Relaxed structures: ZnO

Biaxial strain was applied to ZnO in the (111) plane. Positive strain is tensile. The atoms and the rest of the lattice relaxed, so that the only stress is the imposed one.

ZnO (F-43m), -1% biaxial strain in the (111) plane, relaxed in PBEsol (Quantum ESPRESSO):
{"group": "R3m", "cell": {"a": 3.186, "c": 7.955}, "sites": [["O", "3a", 0, 0, 0.2484], ["Zn", "3a", 0, 0, 0.0016]]}

ZnO (F-43m), -2% biaxial strain in the (111) plane, relaxed in PBEsol (Quantum ESPRESSO):
{"group": "R3m", "cell": {"a": 3.154, "c": 8.027}, "sites": [["O", "3a", 0, 0, 0.7532], ["Zn", "3a", 0, 0, 0.9968]]}

ZnO (F-43m), -3% biaxial strain in the (111) plane, relaxed in PBEsol (Quantum ESPRESSO):
{"group": "R3m", "cell": {"a": 3.121, "c": 8.099}, "sites": [["O", "3a", 0, 0, 0.2452], ["Zn", "3a", 0, 0, 0.0048]]}

ZnO (F-43m), -3% biaxial strain in the (111) plane, other dimensions held, relaxed in PBEsol (Quantum ESPRESSO):
{"group": "R3m", "cell": {"a": 3.121, "c": 7.882}, "sites": [["O", "3a", 0, 0, 0.2473], ["Zn", "3a", 0, 0, 0.0027]]}
